Relaxed structures: Sc6CoNi3Zn2

Biaxial strain was applied to Sc6CoNi3Zn2 in the (001) plane. Positive strain is tensile. The atoms and the rest of the lattice relaxed, so that the only stress is the imposed one.

Sc6CoNi3Zn2 (I4mm), relaxed in r2SCAN:
{"group": "I4mm", "cell": {"a": 4.504, "c": 19.39}, "sites": [["Co", "2a", 0, 0, 0.4192], ["Ni", "2a", 0, 0, 0.08], ["Ni", "2a", 0, 0, 0.5799], ["Ni", "2a", 0, 0, 0.9199], ["Sc", "4b", 0, 0.5, 0.1592], ["Sc", "4b", 0, 0.5, 0.3416], ["Sc", "4b", 0, 0.5, 0.4992], ["Zn", "2a", 0, 0, 0.2511], ["Zn", "2a", 0, 0, 0.7501]]}

Sc6CoNi3Zn2 (I4mm), relaxed in r2SCAN+rVV10:
{"group": "I4mm", "cell": {"a": 4.489, "c": 19.314}, "sites": [["Co", "2a", 0, 0, 0.4192], ["Ni", "2a", 0, 0, 0.08], ["Ni", "2a", 0, 0, 0.5799], ["Ni", "2a", 0, 0, 0.92], ["Sc", "4b", 0, 0.5, 0.1593], ["Sc", "4b", 0, 0.5, 0.3414], ["Sc", "4b", 0, 0.5, 0.4992], ["Zn", "2a", 0, 0, 0.2511], ["Zn", "2a", 0, 0, 0.7501]]}

Sc6CoNi3Zn2 (I4mm), relaxed in HSE06:
{"group": "I4mm", "cell": {"a": 4.512, "c": 19.52}, "sites": [["Co", "2a", 0, 0, 0.4197], ["Ni", "2a", 0, 0, 0.0797], ["Ni", "2a", 0, 0, 0.5789], ["Ni", "2a", 0, 0, 0.9202], ["Sc", "4b", 0, 0.5, 0.1586], ["Sc", "4b", 0, 0.5, 0.3422], ["Sc", "4b", 0, 0.5, 0.4992], ["Zn", "2a", 0, 0, 0.2513], ["Zn", "2a", 0, 0, 0.7503]]}

Sc6CoNi3Zn2 (I4mm), -0.8% biaxial strain in the (001) plane, relaxed in r2SCAN:
{"group": "I4mm", "cell": {"a": 4.468, "c": 19.523}, "sites": [["Co", "2a", 0, 0, 0.4193], ["Ni", "2a", 0, 0, 0.0799], ["Ni", "2a", 0, 0, 0.5797], ["Ni", "2a", 0, 0, 0.92], ["Sc", "4b", 0, 0.5, 0.1588], ["Sc", "4b", 0, 0.5, 0.3418], ["Sc", "4b", 0, 0.5, 0.4992], ["Zn", "2a", 0, 0, 0.251], ["Zn", "2a", 0, 0, 0.7502]]}

Sc6CoNi3Zn2 (I4mm), -0.8% biaxial strain in the (001) plane, relaxed in PBEsol:
{"group": "I4mm", "cell": {"a": 4.436, "c": 19.328}, "sites": [["Co", "2a", 0, 0, 0.4192], ["Ni", "2a", 0, 0, 0.0801], ["Ni", "2a", 0, 0, 0.5801], ["Ni", "2a", 0, 0, 0.92], ["Sc", "4b", 0, 0.5, 0.1588], ["Sc", "4b", 0, 0.5, 0.342], ["Sc", "4b", 0, 0.5, 0.499], ["Zn", "2a", 0, 0, 0.2508], ["Zn", "2a", 0, 0, 0.7502]]}

Sc6CoNi3Zn2 (I4mm), -0.8% biaxial strain in the (001) plane, relaxed in r2SCAN+rVV10:
{"group": "I4mm", "cell": {"a": 4.453, "c": 19.449}, "sites": [["Co", "2a", 0, 0, 0.4194], ["Ni", "2a", 0, 0, 0.0798], ["Ni", "2a", 0, 0, 0.5797], ["Ni", "2a", 0, 0, 0.92], ["Sc", "4b", 0, 0.5, 0.159], ["Sc", "4b", 0, 0.5, 0.3417], ["Sc", "4b", 0, 0.5, 0.4993], ["Zn", "2a", 0, 0, 0.251], ["Zn", "2a", 0, 0, 0.7502]]}

Sc6CoNi3Zn2 (I4mm), -0.8% biaxial strain in the (001) plane, relaxed in HSE06:
{"group": "I4mm", "cell": {"a": 4.476, "c": 19.636}, "sites": [["Co", "2a", 0, 0, 0.4199], ["Ni", "2a", 0, 0, 0.0796], ["Ni", "2a", 0, 0, 0.5787], ["Ni", "2a", 0, 0, 0.9202], ["Sc", "4b", 0, 0.5, 0.1583], ["Sc", "4b", 0, 0.5, 0.3424], ["Sc", "4b", 0, 0.5, 0.4993], ["Zn", "2a", 0, 0, 0.2511], ["Zn", "2a", 0, 0, 0.7504]]}

Sc6CoNi3Zn2 (I4mm), +0.8% biaxial strain in the (001) plane, relaxed in r2SCAN:
{"group": "I4mm", "cell": {"a": 4.54, "c": 19.262}, "sites": [["Co", "2a", 0, 0, 0.419], ["Ni", "2a", 0, 0, 0.0802], ["Ni", "2a", 0, 0, 0.5801], ["Ni", "2a", 0, 0, 0.9199], ["Sc", "4b", 0, 0.5, 0.1594], ["Sc", "4b", 0, 0.5, 0.3413], ["Sc", "4b", 0, 0.5, 0.4991], ["Zn", "2a", 0, 0, 0.2512], ["Zn", "2a", 0, 0, 0.75]]}

Sc6CoNi3Zn2 (I4mm), +0.8% biaxial strain in the (001) plane, relaxed in PBEsol:
{"group": "I4mm", "cell": {"a": 4.508, "c": 19.056}, "sites": [["Co", "2a", 0, 0, 0.4188], ["Ni", "2a", 0, 0, 0.0804], ["Ni", "2a", 0, 0, 0.5805], ["Ni", "2a", 0, 0, 0.9198], ["Sc", "4b", 0, 0.5, 0.1593], ["Sc", "4b", 0, 0.5, 0.3415], ["Sc", "4b", 0, 0.5, 0.4989], ["Zn", "2a", 0, 0, 0.2511], ["Zn", "2a", 0, 0, 0.75]]}

Sc6CoNi3Zn2 (I4mm), +0.8% biaxial strain in the (001) plane, relaxed in r2SCAN+rVV10:
{"group": "I4mm", "cell": {"a": 4.525, "c": 19.188}, "sites": [["Co", "2a", 0, 0, 0.4191], ["Ni", "2a", 0, 0, 0.0801], ["Ni", "2a", 0, 0, 0.5801], ["Ni", "2a", 0, 0, 0.9199], ["Sc", "4b", 0, 0.5, 0.1595], ["Sc", "4b", 0, 0.5, 0.3412], ["Sc", "4b", 0, 0.5, 0.4991], ["Zn", "2a", 0, 0, 0.2512], ["Zn", "2a", 0, 0, 0.75]]}

Sc6CoNi3Zn2 (I4mm), +0.8% biaxial strain in the (001) plane, relaxed in HSE06:
{"group": "I4mm", "cell": {"a": 4.548, "c": 19.405}, "sites": [["Co", "2a", 0, 0, 0.4195], ["Ni", "2a", 0, 0, 0.0799], ["Ni", "2a", 0, 0, 0.5792], ["Ni", "2a", 0, 0, 0.9201], ["Sc", "4b", 0, 0.5, 0.1588], ["Sc", "4b", 0, 0.5, 0.342], ["Sc", "4b", 0, 0.5, 0.499], ["Zn", "2a", 0, 0, 0.2514], ["Zn", "2a", 0, 0, 0.7501]]}

Sc6CoNi3Zn2 (I4mm), +1.6% biaxial strain in the (001) plane, relaxed in r2SCAN:
{"group": "I4mm", "cell": {"a": 4.576, "c": 19.14}, "sites": [["Co", "2a", 0, 0, 0.4189], ["Ni", "2a", 0, 0, 0.0803], ["Ni", "2a", 0, 0, 0.5803], ["Ni", "2a", 0, 0, 0.9198], ["Sc", "4b", 0, 0.5, 0.1596], ["Sc", "4b", 0, 0.5, 0.3411], ["Sc", "4b", 0, 0.5, 0.499], ["Zn", "2a", 0, 0, 0.2513], ["Zn", "2a", 0, 0, 0.7499]]}

Sc6CoNi3Zn2 (I4mm), +1.6% biaxial strain in the (001) plane, relaxed in PBEsol:
{"group": "I4mm", "cell": {"a": 4.543, "c": 18.929}, "sites": [["Co", "2a", 0, 0, 0.4186], ["Ni", "2a", 0, 0, 0.0806], ["Ni", "2a", 0, 0, 0.5807], ["Ni", "2a", 0, 0, 0.9196], ["Sc", "4b", 0, 0.5, 0.1596], ["Sc", "4b", 0, 0.5, 0.3412], ["Sc", "4b", 0, 0.5, 0.4989], ["Zn", "2a", 0, 0, 0.2511], ["Zn", "2a", 0, 0, 0.7499]]}

Sc6CoNi3Zn2 (I4mm), +1.6% biaxial strain in the (001) plane, relaxed in r2SCAN+rVV10:
{"group": "I4mm", "cell": {"a": 4.561, "c": 19.067}, "sites": [["Co", "2a", 0, 0, 0.4189], ["Ni", "2a", 0, 0, 0.0803], ["Ni", "2a", 0, 0, 0.5803], ["Ni", "2a", 0, 0, 0.9198], ["Sc", "4b", 0, 0.5, 0.1597], ["Sc", "4b", 0, 0.5, 0.341], ["Sc", "4b", 0, 0.5, 0.4991], ["Zn", "2a", 0, 0, 0.2513], ["Zn", "2a", 0, 0, 0.7499]]}

Sc6CoNi3Zn2 (I4mm), +1.6% biaxial strain in the (001) plane, relaxed in HSE06:
{"group": "I4mm", "cell": {"a": 4.584, "c": 19.296}, "sites": [["Co", "2a", 0, 0, 0.4194], ["Ni", "2a", 0, 0, 0.0801], ["Ni", "2a", 0, 0, 0.5794], ["Ni", "2a", 0, 0, 0.92], ["Sc", "4b", 0, 0.5, 0.159], ["Sc", "4b", 0, 0.5, 0.3419], ["Sc", "4b", 0, 0.5, 0.4989], ["Zn", "2a", 0, 0, 0.2515], ["Zn", "2a", 0, 0, 0.7499]]}

Sc6CoNi3Zn2 (I4mm), +1.6% biaxial strain in the (001) plane, other dimensions held, relaxed in r2SCAN:
{"group": "I4mm", "cell": {"a": 4.576, "c": 19.387}, "sites": [["Co", "2a", 0, 0, 0.419], ["Ni", "2a", 0, 0, 0.0802], ["Ni", "2a", 0, 0, 0.5801], ["Ni", "2a", 0, 0, 0.9199], ["Sc", "4b", 0, 0.5, 0.1592], ["Sc", "4b", 0, 0.5, 0.3415], ["Sc", "4b", 0, 0.5, 0.499], ["Zn", "2a", 0, 0, 0.2512], ["Zn", "2a", 0, 0, 0.75]]}

Sc6CoNi3Zn2 (I4mm), +1.6% biaxial strain in the (001) plane, other dimensions held, relaxed in PBEsol:
{"group": "I4mm", "cell": {"a": 4.543, "c": 19.186}, "sites": [["Co", "2a", 0, 0, 0.4188], ["Ni", "2a", 0, 0, 0.0804], ["Ni", "2a", 0, 0, 0.5805], ["Ni", "2a", 0, 0, 0.9198], ["Sc", "4b", 0, 0.5, 0.1591], ["Sc", "4b", 0, 0.5, 0.3417], ["Sc", "4b", 0, 0.5, 0.4989], ["Zn", "2a", 0, 0, 0.2511], ["Zn", "2a", 0, 0, 0.75]]}

Sc6CoNi3Zn2 (I4mm), +1.6% biaxial strain in the (001) plane, other dimensions held, relaxed in r2SCAN+rVV10:
{"group": "I4mm", "cell": {"a": 4.561, "c": 19.314}, "sites": [["Co", "2a", 0, 0, 0.4191], ["Ni", "2a", 0, 0, 0.0801], ["Ni", "2a", 0, 0, 0.5801], ["Ni", "2a", 0, 0, 0.9199], ["Sc", "4b", 0, 0.5, 0.1593], ["Sc", "4b", 0, 0.5, 0.3414], ["Sc", "4b", 0, 0.5, 0.4991], ["Zn", "2a", 0, 0, 0.2512], ["Zn", "2a", 0, 0, 0.75]]}

Sc6CoNi3Zn2 (I4mm), +1.6% biaxial strain in the (001) plane, other dimensions held, relaxed in HSE06:
{"group": "I4mm", "cell": {"a": 4.584, "c": 19.518}, "sites": [["Co", "2a", 0, 0, 0.4195], ["Ni", "2a", 0, 0, 0.08], ["Ni", "2a", 0, 0, 0.5791], ["Ni", "2a", 0, 0, 0.9201], ["Sc", "4b", 0, 0.5, 0.1586], ["Sc", "4b", 0, 0.5, 0.3423], ["Sc", "4b", 0, 0.5, 0.499], ["Zn", "2a", 0, 0, 0.2514], ["Zn", "2a", 0, 0, 0.7501]]}
